Crystal record: Nb5MoMn4 (P4/mmm)

This crystal was modelled from Nb5CrMn4 (P4/mmm) by replacing Cr by Mo.

Structure relaxed by PBEsol in the program VASP. Also run on that structure: r2SCAN (GPAW). Relaxed separately: the machine-learned potential PET-OMat-S.

Computing times, on virtual CPUs of a shared Intel Xeon server
Method | k-points | One run
PBEsol (VASP) | 10×10×2 | not given
r2SCAN (GPAW) | 10×10×2 | 4 min on 8 CPUs
PET-OMat-S | n/a | under 1 s on 1 CPU
One run is the wall time to compute the 10-atom cell from scratch, at fixed geometry with those k-points, plus any analysis of its bands, orbitals and charges, which differs between methods.

The properties listed below are for a state with no moment on Mn. The formation energy's elemental references include antiferromagnetic fcc Mn. The density of states is a broadened average over interpolated bands, and can be 20% or more from the value at the Fermi level itself.

The crystal is tetragonal (P4/mmm). Its primitive cell in fractional coordinates:
a, b, c = 3.063, 3.063, 15.327 Å; α, β, γ = 90°, 90°, 90°
Mo 0.5 0.5 0.5
Mn 0.5 0.5 0.098
Mn 0.5 0.5 0.902
Mn 0.5 0.5 0.2938
Mn 0.5 0.5 0.7062
Nb 0 0 0
Nb 0 0 0.1962
Nb 0 0 0.8038
Nb 0 0 0.3933
Nb 0 0 0.6067

Property | Method and value
Formation energy (eV/atom) | PBEsol gives −0.122, PET-OMat-S gives −0.106
Volume per atom (Å³) | PBEsol gives 14.38, PET-OMat-S gives 15.03
Bulk modulus (GPa) | PET-OMat-S gives 207
Density of states at E_F (states/eV per atom) | PBEsol gives 0.62, r2SCAN gives 0.50

It has no band gap in PBEsol.

At 0 K, PET-OMat-S finds no imaginary vibration in a supercell of 40 atoms.